Relaxed structures: NbMoRu6

Biaxial strain was applied to NbMoRu6 in the (001) plane. Positive strain is tensile. The atoms and the rest of the lattice relaxed, so that the only stress is the imposed one.

NbMoRu6 (P4/mmm), relaxed in PBE (GPAW):
{"group": "P4/mmm", "cell": {"a": 3.867, "c": 7.74}, "sites": [["Mo", "1a", 0, 0, 0], ["Nb", "1b", 0, 0, 0.5], ["Ru", "1c", 0.5, 0.5, 0], ["Ru", "1d", 0.5, 0.5, 0.5], ["Ru", "4i", 0, 0.5, 0.2441]]}

NbMoRu6 (P4/mmm), relaxed in rev-vdW-DF2 (VASP):
{"group": "P4/mmm", "cell": {"a": 3.853, "c": 7.709}, "sites": [["Mo", "1a", 0, 0, 0], ["Nb", "1b", 0, 0, 0.5], ["Ru", "1c", 0.5, 0.5, 0], ["Ru", "1d", 0.5, 0.5, 0.5], ["Ru", "4i", 0, 0.5, 0.2434]]}

NbMoRu6 (P4/mmm), relaxed in PW91 (SIESTA):
{"group": "P4/mmm", "cell": {"a": 3.883, "c": 7.768}, "sites": [["Mo", "1a", 0, 0, 0], ["Nb", "1b", 0, 0, 0.5], ["Ru", "1c", 0.5, 0.5, 0], ["Ru", "1d", 0.5, 0.5, 0.5], ["Ru", "4i", 0, 0.5, 0.2441]]}

NbMoRu6 (P4/mmm), +1% biaxial strain in the (001) plane, relaxed in r2SCAN (VASP):
{"group": "P4/mmm", "cell": {"a": 3.892, "c": 7.631}, "sites": [["Mo", "1a", 0, 0, 0], ["Nb", "1b", 0, 0, 0.5], ["Ru", "1c", 0.5, 0.5, 0], ["Ru", "1d", 0.5, 0.5, 0.5], ["Ru", "4i", 0, 0.5, 0.2438]]}

NbMoRu6 (P4/mmm), +1% biaxial strain in the (001) plane, relaxed in PBE (GPAW):
{"group": "P4/mmm", "cell": {"a": 3.906, "c": 7.661}, "sites": [["Mo", "1a", 0, 0, 0], ["Nb", "1b", 0, 0, 0.5], ["Ru", "1c", 0.5, 0.5, 0], ["Ru", "1d", 0.5, 0.5, 0.5], ["Ru", "4i", 0, 0.5, 0.2441]]}

NbMoRu6 (P4/mmm), +1% biaxial strain in the (001) plane, relaxed in rev-vdW-DF2 (VASP):
{"group": "P4/mmm", "cell": {"a": 3.891, "c": 7.626}, "sites": [["Mo", "1a", 0, 0, 0], ["Nb", "1b", 0, 0, 0.5], ["Ru", "1c", 0.5, 0.5, 0], ["Ru", "1d", 0.5, 0.5, 0.5], ["Ru", "4i", 0, 0.5, 0.2434]]}

NbMoRu6 (P4/mmm), +2% biaxial strain in the (001) plane, relaxed in r2SCAN (VASP):
{"group": "P4/mmm", "cell": {"a": 3.93, "c": 7.543}, "sites": [["Mo", "1a", 0, 0, 0], ["Nb", "1b", 0, 0, 0.5], ["Ru", "1c", 0.5, 0.5, 0], ["Ru", "1d", 0.5, 0.5, 0.5], ["Ru", "4i", 0, 0.5, 0.2438]]}

NbMoRu6 (P4/mmm), +2% biaxial strain in the (001) plane, relaxed in PBE (GPAW):
{"group": "P4/mmm", "cell": {"a": 3.944, "c": 7.576}, "sites": [["Mo", "1a", 0, 0, 0], ["Nb", "1b", 0, 0, 0.5], ["Ru", "1c", 0.5, 0.5, 0], ["Ru", "1d", 0.5, 0.5, 0.5], ["Ru", "4i", 0, 0.5, 0.2442]]}

NbMoRu6 (P4/mmm), +2% biaxial strain in the (001) plane, relaxed in rev-vdW-DF2 (VASP):
{"group": "P4/mmm", "cell": {"a": 3.93, "c": 7.542}, "sites": [["Mo", "1a", 0, 0, 0], ["Nb", "1b", 0, 0, 0.5], ["Ru", "1c", 0.5, 0.5, 0], ["Ru", "1d", 0.5, 0.5, 0.5], ["Ru", "4i", 0, 0.5, 0.2434]]}

NbMoRu6 (P4/mmm), +3% biaxial strain in the (001) plane, relaxed in r2SCAN (VASP):
{"group": "P4/mmm", "cell": {"a": 3.969, "c": 7.458}, "sites": [["Mo", "1a", 0, 0, 0], ["Nb", "1b", 0, 0, 0.5], ["Ru", "1c", 0.5, 0.5, 0], ["Ru", "1d", 0.5, 0.5, 0.5], ["Ru", "4i", 0, 0.5, 0.2437]]}

NbMoRu6 (P4/mmm), +3% biaxial strain in the (001) plane, relaxed in PBE (GPAW):
{"group": "P4/mmm", "cell": {"a": 3.983, "c": 7.493}, "sites": [["Mo", "1a", 0, 0, 0], ["Nb", "1b", 0, 0, 0.5], ["Ru", "1c", 0.5, 0.5, 0], ["Ru", "1d", 0.5, 0.5, 0.5], ["Ru", "4i", 0, 0.5, 0.2441]]}

NbMoRu6 (P4/mmm), +3% biaxial strain in the (001) plane, relaxed in rev-vdW-DF2 (VASP):
{"group": "P4/mmm", "cell": {"a": 3.968, "c": 7.459}, "sites": [["Mo", "1a", 0, 0, 0], ["Nb", "1b", 0, 0, 0.5], ["Ru", "1c", 0.5, 0.5, 0], ["Ru", "1d", 0.5, 0.5, 0.5], ["Ru", "4i", 0, 0.5, 0.2433]]}

NbMoRu6 (P4/mmm), +3% biaxial strain in the (001) plane, relaxed in PW91 (SIESTA):
{"group": "P4/mmm", "cell": {"a": 4.0, "c": 7.515}, "sites": [["Mo", "1a", 0, 0, 0], ["Nb", "1b", 0, 0, 0.5], ["Ru", "1c", 0.5, 0.5, 0], ["Ru", "1d", 0.5, 0.5, 0.5], ["Ru", "4i", 0, 0.5, 0.2439]]}

NbMoRu6 (P4/mmm), +3% biaxial strain in the (001) plane, other dimensions held, relaxed in r2SCAN (VASP):
{"group": "P4/mmm", "cell": {"a": 3.969, "c": 7.712}, "sites": [["Mo", "1a", 0, 0, 0], ["Nb", "1b", 0, 0, 0.5], ["Ru", "1c", 0.5, 0.5, 0], ["Ru", "1d", 0.5, 0.5, 0.5], ["Ru", "4i", 0, 0.5, 0.243]]}

NbMoRu6 (P4/mmm), +3% biaxial strain in the (001) plane, other dimensions held, relaxed in PBE (GPAW):
{"group": "P4/mmm", "cell": {"a": 3.983, "c": 7.741}, "sites": [["Mo", "1a", 0, 0, 0], ["Nb", "1b", 0, 0, 0.5], ["Ru", "1c", 0.5, 0.5, 0], ["Ru", "1d", 0.5, 0.5, 0.5], ["Ru", "4i", 0, 0.5, 0.2434]]}

NbMoRu6 (P4/mmm), +3% biaxial strain in the (001) plane, other dimensions held, relaxed in rev-vdW-DF2 (VASP):
{"group": "P4/mmm", "cell": {"a": 3.968, "c": 7.709}, "sites": [["Mo", "1a", 0, 0, 0], ["Nb", "1b", 0, 0, 0.5], ["Ru", "1c", 0.5, 0.5, 0], ["Ru", "1d", 0.5, 0.5, 0.5], ["Ru", "4i", 0, 0.5, 0.2426]]}
